Crystal record: Pd2CuSn (P3m1)

This crystal was derived from Ag2CuSn (P3m1; itself made from Ag3Sn by substitution) by replacing Ag by Pd.

How was it computed?
Structure relaxed by PBE in the program GPAW. Relaxed separately: the machine-learned potential PET-OMat-S.

Computing times, on virtual CPUs of a shared server
Method | k-points | One run
PBE (GPAW) | 15×15×4 | 3.2 min on 2 CPUs
PET-OMat-S | n/a | under 1 s on 1 CPU
One run is the wall time to compute the 4-atom cell from scratch, at fixed geometry with those k-points, plus any analysis of its bands, orbitals and charges, which differs between methods.

A machine-learned potential finds that this structure, once disturbed, distorts and gains at least 230 meV per atom. The density of states is a broadened average over interpolated bands, and can be 20% or more from the value at the Fermi level itself. The Fermi velocity is from interpolated bands, which at times puts it 10 to 20% too low.

What does the calculation predict?
Property | Method and value
Formation energy (eV/atom) | PBE gives 0.017, PET-OMat-S gives 0.003
Volume per atom (Å³) | PBE gives 17.03, PET-OMat-S gives 16.97
Bulk modulus (GPa) | PET-OMat-S gives 104
Density of states at E_F (states/eV per atom) | PBE gives 0.47
Mean Fermi velocity (10⁵ m/s) | PBE gives 5.5

It has no band gap in PBE, and the states at the Fermi level are mainly Pd d.

What is known of its stability?
At 0 K, PET-OMat-S finds it unstable, with imaginary vibration in a supercell of 64 atoms (down to 46i cm⁻¹).

Where are the atoms?
The crystal is trigonal (P3m1). Its primitive cell in extended XYZ format, in Å:
4
Lattice="3.0892 0 0 -1.5446 2.6753 0 0 0 8.2413" pbc="T T T"
Cu 0 0 2.121
Pd 0 1.784 4.011
Pd 0 0 6.202
Sn 0 1.784 0.029